Tetragonal RbCuFCl2 from first principles

The starting structure is a calculated one, made by putting other elements into a structure from the Materials Project or the Crystallography Open Database and relaxing it with the learned potential PET-OMat.

Method
The geometry is from r2SCAN (our DFT code, 500 eV cutoff) under symmetry constraints. Values from PBEsol (our DFT code) and the machine-learned potential PET-MAD-S 1.6 follow a separate relaxation.

Computing times, on virtual CPUs of a shared AMD EPYC server
Method | k-points | One run
r2SCAN (our DFT code) | 6×6×6 | 51 s on 1 CPU
r2SCAN (VASP) | 6×6×6 | not given
PBEsol (our DFT code) | 6×6×6 | 35 s on 1 CPU
r2SCAN+D4 (our DFT code) | 6×6×6 | 35 s on 1 CPU
HSE06 (our DFT code) | 6×6×6 | 46 s on 6 CPUs
HSE12s (our DFT code) | 6×6×6 | 55 s on 6 CPUs
PET-MAD-S 1.6 | n/a | under 1 s on 1 CPU
PBEsol+DMFT (w2dynamics) | 6×6×6 | not given
One run is the wall time to compute the 10-atom cell from scratch, at fixed geometry with those k-points, plus any analysis of its bands, orbitals and charges, which differs between methods. DMFT's k-points and times are for primitive cells, which can have fewer atoms, and one run covers its bands and all the iterations of its loop.

The density of states is a broadened average over interpolated bands, and can be 20% or more from the value at the Fermi level itself.

Structure
Tetragonal, I4/mcm (No. 140), with a = 7.434 Å, c = 7.798 Å
F 4b (0, 1/2, 1/4)
Cl 8h (0.212, 0.288, 0)
Cu 4d (0, 1/2, 0)
Rb 4a (0, 0, 1/4)

Stability
At 0 K, PBEsol finds a vibration that is very soft or unstable.

Properties
Property | Method and value
Formation energy (eV/atom) | r2SCAN gives −1.653, PBEsol gives −1.443, PET-MAD-S 1.6 gives −1.644
Volume per atom (Å³) | r2SCAN gives 21.55, PBEsol gives 20.82, PET-MAD-S 1.6 gives 21.15
Density of states at E_F (states/eV per atom) | r2SCAN gives 0.21, PBEsol gives 0.21
Highest phonon at Γ (cm⁻¹) | PBEsol gives 431, PET-MAD-S 1.6 gives 415

It has no band gap in r2SCAN, and the states at the Fermi level are mainly Cu d and Cl p. It has none in HSE06 or HSE12s either. Dynamical mean-field theory (PBEsol+DMFT in w2dynamics; U = 9.4 eV and J = 0.98 eV on Cu d; a static U of 4 eV on Cl p and 12 eV on F p) describes the paramagnet at 600 K. Such results depend on U and J, and a gap is typically 0.6 eV off. The paramagnet is an insulator, whose states are 62% Cu d just below the gap and 89% just above. It has a gap of about 2.7 eV and unscreened d moments of up to 0.9 μB.